Relaxed structures: Cd3Zn3SSe5

In Cd3Zn3SSe5, every Zn atom was replaced by Be, Mg or Hg. Each began in the structure of Cd3Zn3SSe5, and the atoms and the lattice relaxed within its symmetry.

Cd3Zn3SSe5 (P3m1), relaxed in PBEsol (VASP):
{"group": "P3m1", "cell": {"a": 4.1, "c": 20.343}, "sites": [["Cd", "1b", "1/3", "2/3", 0.673], ["Cd", "1c", "2/3", "1/3", 0.1687], ["Cd", "1c", "2/3", "1/3", 0.4918], ["S", "1b", "1/3", "2/3", 0.4493], ["Se", "1b", "1/3", "2/3", 0.1168], ["Se", "1b", "1/3", "2/3", 0.802], ["Se", "1c", "2/3", "1/3", 0.2977], ["Se", "1c", "2/3", "1/3", 0.6208], ["Se", "1c", "2/3", "1/3", 0.9599], ["Zn", "1b", "1/3", "2/3", 0.3353], ["Zn", "1b", "1/3", "2/3", 0.9969], ["Zn", "1c", "2/3", "1/3", 0.8394]]}

Cd3Zn3SSe5 (P3m1), relaxed in optB88-vdW (CP2K):
{"group": "P3m1", "cell": {"a": 4.182, "c": 20.759}, "sites": [["Cd", "1b", "1/3", "2/3", 0.6725], ["Cd", "1c", "2/3", "1/3", 0.1691], ["Cd", "1c", "2/3", "1/3", 0.4917], ["S", "1b", "1/3", "2/3", 0.4496], ["Se", "1b", "1/3", "2/3", 0.1173], ["Se", "1b", "1/3", "2/3", 0.8014], ["Se", "1c", "2/3", "1/3", 0.2981], ["Se", "1c", "2/3", "1/3", 0.6206], ["Se", "1c", "2/3", "1/3", 0.9596], ["Zn", "1b", "1/3", "2/3", 0.3357], ["Zn", "1b", "1/3", "2/3", 0.9974], ["Zn", "1c", "2/3", "1/3", 0.8388]]}

Cd3Be3SSe5 (P3m1), relaxed in PBEsol (VASP):
{"group": "P3m1", "cell": {"a": 3.894, "c": 19.84}, "sites": [["Be", "1b", "1/3", "2/3", 0.3324], ["Be", "1b", "1/3", "2/3", 0.9943], ["Be", "1c", "2/3", "1/3", 0.8484], ["Cd", "1b", "1/3", "2/3", 0.6836], ["Cd", "1c", "2/3", "1/3", 0.1678], ["Cd", "1c", "2/3", "1/3", 0.4902], ["S", "1b", "1/3", "2/3", 0.4367], ["Se", "1b", "1/3", "2/3", 0.105], ["Se", "1b", "1/3", "2/3", 0.8144], ["Se", "1c", "2/3", "1/3", 0.2983], ["Se", "1c", "2/3", "1/3", 0.6204], ["Se", "1c", "2/3", "1/3", 0.9603]]}

Cd3Mg3SSe5 (P3m1), relaxed in PBEsol (VASP):
{"group": "P3m1", "cell": {"a": 4.234, "c": 20.552}, "sites": [["Cd", "1b", "1/3", "2/3", 0.6668], ["Cd", "1c", "2/3", "1/3", 0.1698], ["Cd", "1c", "2/3", "1/3", 0.4925], ["Mg", "1b", "1/3", "2/3", 0.3369], ["Mg", "1b", "1/3", "2/3", 0.9984], ["Mg", "1c", "2/3", "1/3", 0.834], ["S", "1b", "1/3", "2/3", 0.456], ["Se", "1b", "1/3", "2/3", 0.1238], ["Se", "1b", "1/3", "2/3", 0.7951], ["Se", "1c", "2/3", "1/3", 0.298], ["Se", "1c", "2/3", "1/3", 0.6212], ["Se", "1c", "2/3", "1/3", 0.9592]]}

Cd3Hg3SSe5 (P3m1), relaxed in PBEsol (VASP):
{"group": "P3m1", "cell": {"a": 4.296, "c": 21.062}, "sites": [["Cd", "1b", "1/3", "2/3", 0.6621], ["Cd", "1c", "2/3", "1/3", 0.1701], ["Cd", "1c", "2/3", "1/3", 0.4945], ["Hg", "1b", "1/3", "2/3", 0.002], ["Hg", "1b", "1/3", "2/3", 0.3399], ["Hg", "1c", "2/3", "1/3", 0.8316], ["S", "1b", "1/3", "2/3", 0.4613], ["Se", "1b", "1/3", "2/3", 0.1282], ["Se", "1b", "1/3", "2/3", 0.788], ["Se", "1c", "2/3", "1/3", 0.2958], ["Se", "1c", "2/3", "1/3", 0.6204], ["Se", "1c", "2/3", "1/3", 0.9579]]}

Cd3Hg3SSe5 (P3m1), relaxed in optB88-vdW (CP2K):
{"group": "P3m1", "cell": {"a": 4.385, "c": 21.582}, "sites": [["Cd", "1b", "1/3", "2/3", 0.6612], ["Cd", "1c", "2/3", "1/3", 0.1707], ["Cd", "1c", "2/3", "1/3", 0.4947], ["Hg", "1b", "1/3", "2/3", 0.0027], ["Hg", "1b", "1/3", "2/3", 0.3408], ["Hg", "1c", "2/3", "1/3", 0.8313], ["S", "1b", "1/3", "2/3", 0.462], ["Se", "1b", "1/3", "2/3", 0.129], ["Se", "1b", "1/3", "2/3", 0.7864], ["Se", "1c", "2/3", "1/3", 0.2956], ["Se", "1c", "2/3", "1/3", 0.6199], ["Se", "1c", "2/3", "1/3", 0.9574]]}
